Trigonal K3NaMo2O8 from first principles

The starting structure is a calculated one from the Materials Cloud three-dimensional crystals database, as copied in the data set Massive Atomic Diversity.

Method
The geometry is from r2SCAN (our DFT code, 500 eV cutoff) under symmetry constraints. Single-point runs followed with G0W0@r2SCAN (VASP). Values from PBEsol (our DFT code) follow a separate relaxation.

Computing times, on virtual CPUs of a shared Intel Xeon server
Method | k-points | One run
r2SCAN (our DFT code) | 5×5×3 | 46 s on 1 CPU
PBEsol (our DFT code) | 5×5×3 | 37 s on 1 CPU
r2SCAN (our DFT code, second run) | 5×5×3 | 24 s on 1 CPU
TASK (VASP) | 5×5×3 | not given
HSE06 (our DFT code) | 3×3×2 | 69 s on 1 CPU
DD-r2SCANH (our DFT code) | 3×3×2 | 60 s on 1 CPU
G0W0@r2SCAN (VASP) | 3×3×2 | not given
evGW0@r2SCAN (VASP) | 2×2×2 | not given
G0W0+BSE (VASP) | 4×4×3 | not given
One run is the wall time to compute the 14-atom cell from scratch, at fixed geometry with those k-points, plus any analysis of its bands, orbitals and charges, which differs between methods. One run of DD-r2SCANH (our DFT code) leaves out the run for its permittivity. The time of a method with +BSE in its name includes its semilocal bands and screening, but not the run whose gap it borrows.

The G0W0@r2SCAN gap is rough, as its basis and k-mesh aren't fully converged.

Properties
Property | r2SCAN | G0W0@r2SCAN | PBEsol
Band gap (eV) | 4.97 | 7.22 | 4.55
Formation energy (eV/atom) | −2.266 | n/a | −2.121
Volume per atom (Å³) | 16.94 | n/a | 16.99
Bulk modulus (GPa) | n/a | n/a | 28
Long-wavelength refractive index | 1.63 | n/a | 1.66
Shear modulus (GPa) | n/a | n/a | 7

In r2SCAN the valence edge is mainly O p; the conduction edge is mainly Mo d and O p. The self-consistent evGW0@r2SCAN in the program VASP gives a band gap of 7.48 eV. The machine-learned potential MACE-MPA-0 disagrees on the volume per atom, giving 18.49 Å³. Excitons were added by the Bethe-Salpeter equation (G0W0+BSE, in VASP), on PBEsol bands moved rigidly to the gap of G0W0@r2SCAN. In tests, such excitons' binding energies lay up to 35% above those of published calculations. The ions are held still. In a polar crystal their screening weakens the real binding, at times severalfold if it is well under 1 eV. The equation's k-mesh and limited bands can put its refractive index 5% off, or 10% near the absorption edge. Too narrow a borrowed gap puts the excitons too low by as much, and an index too high. In G0W0+BSE, the lowest direct exciton's binding energy is 3.01 eV, the lowest bright exciton's energy is 4.49 eV and the mean refractive index at 589 nm is 1.69. The binding energy counts from the smallest direct gap, and that exciton is dark or weak.

Stability
At 0 K, r2SCAN finds a vibration that is very soft or unstable.

Structure
The crystal is trigonal (P-3m1). Its primitive cell in extended XYZ format, in Å:
14
Lattice="5.9964 0 0 -2.9982 5.193 0 0 0 7.6178" pbc="T T T"
O 0 3.462 0.127
O 2.998 1.731 7.491
O -1.426 4.285 5.333
O 4.424 0.908 2.285
O 0 1.815 5.333
O 2.998 3.378 2.285
O 1.426 4.285 5.333
O 1.572 0.908 2.285
Na 0 0 3.809
K 0 0 0
K 0 3.462 2.653
K 2.998 1.731 4.964
Mo 0 3.462 5.989
Mo 2.998 1.731 1.629